Relaxed structures: Sr3Mg2Zn7

Films of Sr3Mg2Zn7 with (100) faces were cut to different thicknesses. Each has the bulk's composition, and bare surfaces. Indices refer to the conventional cell of the ordered crystal (C2/m). The in-plane lattice was held at the bulk's, and all atoms relaxed.

Sr3Mg2Zn7 (C2/m), relaxed in PBEsol:
{"group": "C2/m", "cell": {"a": 9.938, "b": 5.729, "c": 9.485, "beta": 110.38}, "sites": [["Mg", "4i", 0.1672, 0.5, 0.9998], ["Sr", "2a", 0, 0, 0], ["Sr", "4i", 0.1414, 0, 0.4237], ["Zn", "2d", 0, 0.5, 0.5], ["Zn", "4i", 0.0855, 0.5, 0.2536], ["Zn", "8j", 0.1652, 0.2483, 0.7456]]}

The (100) surface of Sr3Mg2Zn7 (C2/m), 9.3 Å film, relaxed in r2SCAN:
24
Lattice="5.7907 0 0 0 9.5507 0 0 0 20.7635" pbc="T T F"
Mg 0 8.172 6.294
Sr 2.895 4.074 6.393
Zn 1.307 1.097 6.827
Zn 4.484 1.097 6.827
Zn 0 5.65 7.396
Sr 2.895 7.806 7.936
Zn 0 3.1 7.972
Zn 0 0.192 9.029
Zn 1.563 4.82 9.398
Zn 4.228 4.82 9.398
Sr 2.895 1.751 9.452
Mg 0 7.15 9.699
Mg 2.895 6.722 11.064
Sr 0 2.57 11.311
Zn 1.333 9.052 11.365
Zn 4.458 9.052 11.365
Zn 2.895 4.129 11.734
Zn 2.895 1.221 12.792
Sr 0 6.066 12.827
Zn 2.895 8.222 13.368
Zn 1.589 3.224 13.937
Zn 4.202 3.224 13.937
Sr 0 0.247 14.371
Mg 2.895 5.7 14.469

The (100) surface of Sr3Mg2Zn7 (C2/m), 9.3 Å film, relaxed in PBEsol:
24
Lattice="5.7294 0 0 0 9.4853 0 0 0 20.7635" pbc="T T F"
Mg 0 8.099 6.28
Sr 2.865 4.03 6.442
Zn 1.331 1.062 6.841
Zn 4.398 1.062 6.841
Zn 0 5.586 7.403
Sr 2.865 7.732 7.945
Zn 0 3.037 8
Zn 0 0.212 9.032
Zn 1.546 4.771 9.403
Zn 4.183 4.771 9.403
Sr 2.865 1.731 9.462
Mg 0 7.098 9.7
Mg 2.865 6.678 11.064
Sr 0 2.56 11.301
Zn 1.319 9.006 11.361
Zn 4.411 9.006 11.361
Zn 2.865 4.08 11.732
Zn 2.865 1.254 12.764
Sr 0 6.045 12.819
Zn 2.865 8.191 13.36
Zn 1.533 3.23 13.922
Zn 4.196 3.23 13.922
Sr 0 0.261 14.321
Mg 2.865 5.678 14.484

The (100) surface of Sr3Mg2Zn7 (C2/m), 14.0 Å film, relaxed in r2SCAN:
36
Lattice="5.7907 0 0 0 9.5507 0 0 0 25.4169" pbc="T T F"
Mg 0 8.215 6.33
Sr 2.895 4.138 6.355
Zn 1.32 1.153 6.763
Zn 4.471 1.153 6.763
Zn 0 5.655 7.358
Zn 0 3.119 7.961
Sr 2.895 7.858 8.003
Zn 0 0.232 8.96
Sr 2.895 1.852 9.379
Zn 1.566 4.842 9.367
Zn 4.224 4.842 9.367
Mg 0 7.162 9.66
Mg 2.895 6.579 11.106
Zn 1.468 9.041 11.154
Zn 4.322 9.041 11.154
Sr 0 2.573 11.351
Zn 2.895 3.929 12.019
Zn 2.895 1.289 12.708
Sr 0 6.064 12.708
Zn 2.895 8.199 13.398
Sr 0 0.005 14.066
Zn 1.468 3.087 14.263
Zn 4.322 3.087 14.263
Mg 2.895 5.549 14.311
Mg 0 4.967 15.757
Sr 2.895 0.725 16.037
Zn 1.566 7.287 16.049
Zn 4.224 7.287 16.049
Zn 0 2.346 16.457
Sr 2.895 4.271 17.414
Zn 0 9.009 17.456
Zn 0 6.473 18.059
Zn 1.32 1.425 18.654
Zn 4.471 1.425 18.654
Mg 0 3.913 19.087
Sr 2.895 7.991 19.062

The (100) surface of Sr3Mg2Zn7 (C2/m), 14.0 Å film, relaxed in PBEsol:
36
Lattice="5.7294 0 0 0 9.4853 0 0 0 25.4169" pbc="T T F"
Mg 0 8.143 6.366
Sr 2.865 4.106 6.456
Zn 1.346 1.128 6.8
Zn 4.383 1.128 6.8
Zn 0 5.587 7.425
Zn 0 3.061 8.021
Sr 2.865 7.784 8.047
Zn 0 0.248 8.98
Sr 2.865 1.82 9.408
Zn 1.543 4.783 9.453
Zn 4.187 4.783 9.453
Mg 0 7.121 9.693
Mg 2.865 6.575 11.14
Zn 1.447 8.999 11.189
Zn 4.282 8.999 11.189
Sr 0 2.539 11.367
Zn 2.865 3.915 11.948
Zn 2.865 1.28 12.708
Sr 0 6.023 12.708
Zn 2.865 8.13 13.469
Sr 0 0.021 14.05
Zn 1.447 3.046 14.228
Zn 4.282 3.046 14.228
Mg 2.865 5.47 14.277
Mg 0 4.925 15.724
Sr 2.865 0.741 16.008
Zn 1.543 7.262 15.963
Zn 4.187 7.262 15.963
Zn 0 2.313 16.437
Sr 2.865 4.261 17.37
Zn 0 8.985 17.396
Zn 0 6.459 17.992
Zn 1.346 1.433 18.617
Zn 4.383 1.433 18.617
Sr 2.865 7.94 18.961
Mg 0 3.902 19.051
